Relaxed structures: GaPO4

The crystal structure of GaPO4 was changed from C2221 to I-4 or P3121. The composition was held, and the atoms and the lattice relaxed within each structure's symmetry.

GaPO4 (C2221), relaxed in PBE (Quantum ESPRESSO):
{"group": "C222_1", "cell": {"a": 7.1, "b": 7.132, "c": 7.04}, "sites": [["Ga", "4a", 0.1901, 0, 0.5], ["O", "8c", 0.031, 0.1937, 0.5689], ["O", "8c", 0.1748, 0.4387, 0.7853], ["P", "4b", 0, 0.313, 0.75]]}
